Relaxed structures: AuAsO2

In AuAsO2, every As atom was replaced by P, Sc or V. Each began in the structure of AuAsO2, and the atoms and the lattice relaxed within its symmetry.

AuAsO2 (R-3m), unstable to distortion according to a learned potential, relaxed in PBEsol (VASP):
{"group": "R-3m", "cell": {"a": 3.235, "c": 18.767}, "sites": [["As", "3b", 0, 0, 0.5], ["Au", "3a", 0, 0, 0], ["O", "6c", 0, 0, 0.1084]]}

AuPO2 (R-3m), unstable to distortion according to a learned potential, relaxed in PBEsol (VASP):
{"group": "R-3m", "cell": {"a": 3.074, "c": 18.831}, "sites": [["Au", "3a", 0, 0, 0], ["O", "6c", 0, 0, 0.1098], ["P", "3b", 0, 0, 0.5]]}

AuPO2 (R-3m), held on the lattice of AuAsO2, relaxed in PBEsol (VASP):
{"group": "R-3m", "cell": {"a": 3.235, "c": 18.766}, "sites": [["Au", "3a", 0, 0, 0], ["O", "6c", 0, 0, 0.1112], ["P", "3b", 0, 0, 0.5]]}
